Relaxed structures: Ni7Sn8

One point defect at a time was put into Ni7Sn8: Sn vacancy (next to 5 Ni and 1 Sn); Sn interstitial. The perfect cell has 30 atoms. Its lattice was held, and the atoms relaxed.

Ni7Sn8 (P2/m), relaxed in r2SCAN+rVV10:
{"group": "P2/m", "cell": {"a": 5.159, "b": 4.055, "c": 12.274, "beta": 100.59}, "sites": [["Ni", "1a", 0, 0, 0], ["Ni", "1d", 0.5, 0, 0], ["Ni", "1f", 0, 0.5, 0.5], ["Ni", "2m", 0.3716, 0, 0.2191], ["Ni", "2n", 0.1232, 0.5, 0.2927], ["Sn", "2m", 0.148, 0, 0.816], ["Sn", "2m", 0.2383, 0, 0.4299], ["Sn", "2n", 0.2767, 0.5, 0.0808], ["Sn", "2n", 0.3623, 0.5, 0.6683]]}

A neutral Sn vacancy (next to 5 Ni and 1 Sn) in Ni7Sn8 (P2/m), 30-atom cell, relaxed in r2SCAN:
29
Lattice="5.1767 4.0695 0.0094 5.1767 -4.0695 0.0094 -2.8848 0 -12.1331" pbc="T T T"
Ni 4.902 0 -12.07
Ni 7.474 0 -12.023
Sn 3.548 -2.01 -11.139
Sn 3.548 2.01 -11.139
Sn 1.103 0 -9.93
Sn 6.286 0 -9.697
Ni -1.466 0 -9.591
Ni 3.729 0 -9.467
Ni 2.218 -1.979 -8.621
Ni 2.218 1.979 -8.621
Sn 4.741 -2.176 -8.032
Sn 4.741 2.176 -8.032
Sn 2.62 0 -6.931
Ni 1.098 -1.886 -6.052
Ni 1.098 1.886 -6.052
Sn 5.131 0 -5.292
Sn -0.321 0 -5.148
Sn 2.658 -1.995 -4.093
Sn 2.658 1.995 -4.093
Ni 5.222 -2.005 -3.504
Ni 5.222 2.005 -3.504
Ni 8.924 0 -2.683
Ni 3.755 0 -2.641
Sn 1.174 0 -2.212
Sn 6.399 0 -2.232
Sn 3.938 -2.058 -0.978
Sn 3.938 2.058 -0.978
Ni 2.588 0 -0.026
Ni 5.172 0 -0.035

A neutral Sn vacancy (next to 5 Ni and 1 Sn) in Ni7Sn8 (P2/m), 30-atom cell, relaxed in PBEsol:
29
Lattice="5.1596 4.0477 0.0073 5.1596 -4.0477 0.0073 -2.8705 0 -12.0658" pbc="T T T"
Ni 4.888 0 -12.002
Ni 7.453 0 -11.954
Sn 3.542 -1.998 -11.075
Sn 3.542 1.998 -11.075
Sn 1.088 0 -9.877
Sn 6.244 0 -9.652
Ni -1.483 0 -9.528
Ni 3.696 0 -9.403
Ni 2.194 -1.978 -8.564
Ni 2.194 1.978 -8.564
Sn 4.704 -2.174 -7.97
Sn 4.704 2.174 -7.97
Sn 2.609 0 -6.89
Ni 1.114 -1.891 -6.032
Ni 1.114 1.891 -6.032
Sn 5.134 0 -5.267
Sn -0.309 0 -5.143
Sn 2.671 -1.977 -4.088
Sn 2.671 1.977 -4.088
Ni 5.223 -1.995 -3.491
Ni 5.223 1.995 -3.491
Ni 8.914 0 -2.683
Ni 3.767 0 -2.629
Sn 1.184 0 -2.199
Sn 6.397 0 -2.22
Sn 3.919 -2.05 -0.976
Sn 3.919 2.05 -0.976
Ni 2.577 0 -0.025
Ni 5.151 0 -0.04

A neutral Sn vacancy (next to 5 Ni and 1 Sn) in Ni7Sn8 (P2/m), 30-atom cell, relaxed in r2SCAN+rVV10:
29
Lattice="5.1587 4.0548 0.0109 5.1587 -4.0548 0.0109 -2.8783 0 -12.0714" pbc="T T T"
Ni 4.881 0 -12.005
Ni 7.442 0 -11.961
Sn 3.532 -2.005 -11.08
Sn 3.532 2.005 -11.08
Sn 1.089 0 -9.874
Sn 6.252 0 -9.643
Ni -1.474 0 -9.535
Ni 3.703 0 -9.419
Ni 2.199 -1.978 -8.568
Ni 2.199 1.978 -8.568
Sn 4.711 -2.17 -7.981
Sn 4.711 2.17 -7.981
Sn 2.612 0 -6.889
Ni 1.102 -1.887 -6.026
Ni 1.102 1.887 -6.026
Sn 5.117 0 -5.263
Sn -0.329 0 -5.14
Sn 2.657 -1.99 -4.076
Sn 2.657 1.99 -4.076
Ni 5.211 -2.001 -3.487
Ni 5.211 2.001 -3.487
Ni 8.9 0 -2.663
Ni 3.75 0 -2.632
Sn 1.176 0 -2.206
Sn 6.382 0 -2.217
Sn 3.924 -2.049 -0.972
Sn 3.924 2.049 -0.972
Ni 2.578 0 -0.026
Ni 5.156 0 -0.028

A neutral Sn interstitial in Ni7Sn8 (P2/m), 30-atom cell, relaxed in r2SCAN:
31
Lattice="5.1767 4.0695 0.0094 5.1767 -4.0695 0.0094 -2.8848 0 -12.1331" pbc="T T T"
Ni -2.806 0.002 -12.088
Ni -0.228 0.007 -12.092
Ni 2.371 0.005 -12.078
Ni 4.949 -0.001 -12.082
Sn 3.605 -2.032 -11.206
Sn 3.636 2.038 -11.141
Sn 1.149 -0.039 -9.915
Sn 6.325 0.046 -9.906
Ni -1.414 -0.029 -9.524
Ni 3.763 0.035 -9.515
Ni 2.253 -2.032 -8.794
Ni 2.325 2.038 -8.569
Sn 4.877 -2.032 -8.396
Sn 4.904 2.038 -8.063
Sn 2.734 -0.187 -7.08
Sn 7.911 0.193 -7.07
Ni 1.267 -2.032 -6.026
Sn 1.418 2.038 -6.002
Ni 4.074 -2.032 -5.929
Sn -0.272 -0.229 -5.044
Sn 4.904 0.236 -5.034
Sn 2.711 -2.032 -3.815
Sn 2.801 2.038 -3.622
Ni 5.326 -2.032 -3.492
Ni 5.369 2.038 -3.3
Ni 3.864 -0.021 -2.507
Ni 9.04 0.027 -2.498
Sn 1.27 0.01 -2.142
Sn 6.446 -0.003 -2.132
Sn 3.983 -2.032 -0.872
Sn 4.024 2.038 -0.81

A neutral Sn interstitial in Ni7Sn8 (P2/m), 30-atom cell, relaxed in PBEsol:
31
Lattice="5.1596 4.0477 0.0073 5.1596 -4.0477 0.0073 -2.8705 0 -12.0658" pbc="T T T"
Ni -2.79 0.002 -12.019
Ni -0.221 0.008 -12.029
Ni 2.369 0.004 -12.012
Ni 4.938 -0.001 -12.022
Sn 3.604 -2.021 -11.147
Sn 3.634 2.027 -11.083
Sn 1.14 -0.04 -9.864
Sn 6.299 0.046 -9.857
Ni -1.414 -0.027 -9.477
Ni 3.746 0.034 -9.47
Ni 2.251 -2.021 -8.756
Ni 2.325 2.027 -8.541
Sn 4.865 -2.021 -8.344
Sn 4.886 2.027 -8.001
Sn 2.72 -0.184 -7.045
Sn 7.879 0.19 -7.037
Ni 1.278 -2.021 -5.987
Sn 1.413 2.027 -5.971
Ni 4.059 -2.021 -5.893
Sn -0.267 -0.235 -5.021
Sn 4.893 0.242 -5.013
Sn 2.7 -2.021 -3.795
Sn 2.799 2.027 -3.614
Ni 5.307 -2.021 -3.475
Ni 5.351 2.027 -3.264
Ni 3.86 -0.021 -2.492
Ni 9.02 0.028 -2.485
Sn 1.273 0.017 -2.128
Sn 6.432 -0.011 -2.121
Sn 3.968 -2.021 -0.867
Sn 4.011 2.027 -0.806

A neutral Sn interstitial in Ni7Sn8 (P2/m), 30-atom cell, relaxed in r2SCAN+rVV10:
31
Lattice="5.1587 4.0548 0.0109 5.1587 -4.0548 0.0109 -2.8783 0 -12.0714" pbc="T T T"
Ni -2.799 0.002 -12.026
Ni -0.229 0.007 -12.03
Ni 2.36 0.005 -12.015
Ni 4.929 -0.001 -12.019
Sn 3.59 -2.024 -11.147
Sn 3.622 2.031 -11.084
Sn 1.14 -0.039 -9.861
Sn 6.299 0.045 -9.851
Ni -1.413 -0.029 -9.477
Ni 3.745 0.035 -9.466
Ni 2.242 -2.024 -8.744
Ni 2.313 2.031 -8.523
Sn 4.857 -2.024 -8.351
Sn 4.882 2.031 -8.016
Sn 2.722 -0.183 -7.04
Sn 7.88 0.189 -7.029
Ni 1.263 -2.024 -5.994
Sn 1.408 2.031 -5.97
Ni 4.056 -2.024 -5.899
Sn -0.274 -0.23 -5.021
Sn 4.885 0.237 -5.01
Sn 2.7 -2.024 -3.793
Sn 2.793 2.031 -3.607
Ni 5.309 -2.024 -3.476
Ni 5.349 2.031 -3.278
Ni 3.852 -0.021 -2.494
Ni 9.01 0.027 -2.483
Sn 1.267 0.012 -2.132
Sn 6.426 -0.006 -2.121
Sn 3.97 -2.024 -0.866
Sn 4.011 2.031 -0.805
